Tetragonal Ti2V2Si4As3P from first principles

Ti2V2Si4As3P was derived from TaVSi2As2 (P4mm) by replacing 25% of the As by P in an ordered pattern, then replacing Ta by Ti.

Structure relaxed by r2SCAN in our DFT code. Relaxed separately: PBEsol (our DFT code) and the machine-learned potential PET-OMat-S.

Computing times, on virtual CPUs of a shared Intel Xeon server
Method | k-points | One run
r2SCAN (our DFT code) | 7×7×7 | 3 min on 1 CPU
PBEsol (our DFT code) | 7×7×7 | 2.1 min on 1 CPU
MS1 (VASP) | 7×7×7 | not given
r2SCAN+SOC (our DFT code) | 7×7×7 | 3.4 min on 4 CPUs
PET-OMat-S | n/a | under 1 s on 1 CPU
PBEsol+DMFT (w2dynamics) | 8×8×8 | not given
One run is the wall time to compute the 12-atom cell from scratch, at fixed geometry with those k-points, plus any analysis of its bands, orbitals and charges, which differs between methods. DMFT's k-points and times are for primitive cells, which can have fewer atoms, and one run covers its bands and all the iterations of its loop.

The formation energy's elemental references include orthorhombic P. The density of states is a broadened average over interpolated bands, and can be 20% or more from the value at the Fermi level itself.

{"space_group": "I4mm (No. 107)", "abc_angstrom": [4.812, 4.812, 15.249], "angles": [90, 90, 90], "sites": [["Si", "8c", 0.2501, 0.2501, 0.3697], ["V", "4b", 0, 0.5, 0.2444], ["P", "2a", 0, 0, 0.1829], ["As", "2a", 0, 0, 0.6815], ["As", "4b", 0, 0.5, 0.0702], ["Ti", "2a", 0, 0, 0.0043], ["Ti", "2a", 0, 0, 0.5025]]}

Formation energy (eV/atom): r2SCAN gives −0.561, PBEsol gives −0.631, PET-OMat-S gives −0.533
Volume per atom (Å³): r2SCAN gives 14.71, PBEsol gives 14.40, PET-OMat-S gives 14.94
Bulk modulus (GPa): r2SCAN gives 148, PBEsol gives 153, PET-OMat-S gives 140
Density of states within 0.4 eV of E_F (states/eV per atom): r2SCAN gives 0.34, PBEsol gives 0.35
Shear modulus (GPa): r2SCAN gives 112, PBEsol gives 117, PET-OMat-S gives 96
Debye temperature from elasticity (K): r2SCAN gives 615, PBEsol gives 627, PET-OMat-S gives 573

It has no band gap in r2SCAN, and the states at the Fermi level are mainly V d and Ti d. Dynamical mean-field theory (PBEsol+DMFT in w2dynamics; U = 3.7 eV and J = 0.57 eV on Ti d; U = 4.9 eV and J = 0.64 eV on V d; a static U of 2 eV on As p and 2 eV on P p) describes the paramagnet at 600 K. Such results depend on U and J, and some true Mott insulators stay metals. The paramagnet is a Fermi liquid. It has a mass enhancement of 1.1 and no large unscreened d moment.

At 0 K, PBEsol finds no imaginary vibration at the zone centre.